Relaxed structures: AlAs

In AlAs, a fraction x of the As atoms was replaced by P. Every composition used one cell of 8 atoms with 4 of these sites, and the atoms and the lattice relaxed.

AlAs (Fm-3m), relaxed in rSCAN (VASP):
{"group": "Fm-3m", "cell": {"a": 5.253}, "sites": [["Al", "4a", 0, 0, 0], ["As", "4b", 0, 0, 0.5]]}

Al4As3P (Pm-3m), relaxed in r2SCAN (VASP):
{"group": "Pm-3m", "cell": {"a": 5.206}, "sites": [["Al", "1a", 0, 0, 0], ["Al", "3c", 0, 0.5, 0.5], ["As", "3d", 0, 0, 0.5], ["P", "1b", 0.5, 0.5, 0.5]]}

Al4As3P (Pm-3m), relaxed in LDA (Quantum ESPRESSO):
{"group": "Pm-3m", "cell": {"a": 5.168}, "sites": [["Al", "1a", 0, 0, 0], ["Al", "3c", 0, 0.5, 0.5], ["As", "3d", 0, 0, 0.5], ["P", "1b", 0.5, 0.5, 0.5]]}

Al4As3P (Pm-3m), relaxed in rSCAN (VASP):
{"group": "Pm-3m", "cell": {"a": 5.199}, "sites": [["Al", "1a", 0, 0, 0], ["Al", "3c", 0, 0.5, 0.5], ["As", "3d", 0, 0, 0.5], ["P", "1b", 0.5, 0.5, 0.5]]}

Al2AsP (P4/mmm), relaxed in rSCAN (VASP):
{"group": "P4/mmm", "cell": {"a": 3.639, "c": 5.143}, "sites": [["Al", "1a", 0, 0, 0], ["Al", "1d", 0.5, 0.5, 0.5], ["As", "1c", 0.5, 0.5, 0], ["P", "1b", 0, 0, 0.5]]}

Al4AsP3 (Pm-3m), relaxed in r2SCAN (VASP):
{"group": "Pm-3m", "cell": {"a": 5.099}, "sites": [["Al", "1b", 0.5, 0.5, 0.5], ["Al", "3d", 0, 0, 0.5], ["As", "1a", 0, 0, 0], ["P", "3c", 0, 0.5, 0.5]]}

Al4AsP3 (Pm-3m), relaxed in LDA (Quantum ESPRESSO):
{"group": "Pm-3m", "cell": {"a": 5.06}, "sites": [["Al", "1b", 0.5, 0.5, 0.5], ["Al", "3d", 0, 0, 0.5], ["As", "1a", 0, 0, 0], ["P", "3c", 0, 0.5, 0.5]]}

Al4AsP3 (Pm-3m), relaxed in rSCAN (VASP):
{"group": "Pm-3m", "cell": {"a": 5.091}, "sites": [["Al", "1b", 0.5, 0.5, 0.5], ["Al", "3d", 0, 0, 0.5], ["As", "1a", 0, 0, 0], ["P", "3c", 0, 0.5, 0.5]]}
